Relaxed structures: WVS2Te2

Biaxial strain was applied to a sheet of WVS2Te2 in its plane. Positive strain is tensile. Only the atoms relaxed in the strained cells.

A sheet of WVS2Te2, spin-polarized, relaxed in PBEsol (VASP):
6
Lattice="5.8136 0 0 0 3.3415 0 0 0 16.3581" pbc="T T F"
S 3.822 0 6.597
S 1.017 1.671 6.557
W 5.79 0 7.915
V 2.933 1.671 7.937
Te 3.862 0 9.829
Te 0.986 1.671 9.799

A sheet of WVS2Te2, -1.5% biaxial strain in its plane, spin-polarized, relaxed in PBE (GPAW):
6
Lattice="5.8119 0 0 0 3.337 0 0 0 16.3581" pbc="T T F"
S 1.009 1.668 6.53
S 3.829 0 6.557
W 5.78 0 7.92
V 2.941 1.668 7.943
Te 0.983 1.668 9.822
Te 3.861 0 9.863

A sheet of WVS2Te2, -1.5% biaxial strain in its plane, spin-polarized, relaxed in PBEsol (VASP):
6
Lattice="5.7247 0 0 0 3.2918 0 0 0 16.3581" pbc="T T F"
S 1.006 1.646 6.539
S 3.761 0 6.568
W 5.694 0 7.917
V 2.895 1.646 7.94
Te 0.971 1.646 9.817
Te 3.801 0 9.853

A sheet of WVS2Te2, +1.5% biaxial strain in its plane, spin-polarized, relaxed in PBE (GPAW):
6
Lattice="5.9889 0 0 0 3.4386 0 0 0 16.3581" pbc="T T F"
S 3.952 0 6.616
S 1.028 1.719 6.566
W 5.973 0 7.917
V 3.014 1.719 7.932
Te 3.983 0 9.813
Te 1.014 1.719 9.791

A sheet of WVS2Te2, +1.5% biaxial strain in its plane, spin-polarized, relaxed in PBEsol (VASP):
6
Lattice="5.8991 0 0 0 3.392 0 0 0 16.3581" pbc="T T F"
S 3.883 0 6.624
S 1.025 1.696 6.574
W 5.882 0 7.914
V 2.97 1.696 7.933
Te 3.92 0 9.807
Te 1 1.696 9.783

A sheet of WVS2Te2, +3% biaxial strain in its plane, spin-polarized, relaxed in PBE (GPAW):
6
Lattice="6.0774 0 0 0 3.4894 0 0 0 16.3581" pbc="T T F"
S 4.017 0 6.633
S 1.038 1.745 6.582
W 6.061 0 7.916
V 3.059 1.745 7.933
Te 4.043 0 9.797
Te 1.026 1.745 9.774

A sheet of WVS2Te2, +3% biaxial strain in its plane, spin-polarized, relaxed in PBEsol (VASP):
6
Lattice="5.9862 0 0 0 3.4421 0 0 0 16.3581" pbc="T T F"
S 3.945 0 6.645
S 1.038 1.721 6.592
W 5.97 0 7.912
V 3.012 1.721 7.933
Te 3.979 0 9.788
Te 1.013 1.721 9.766
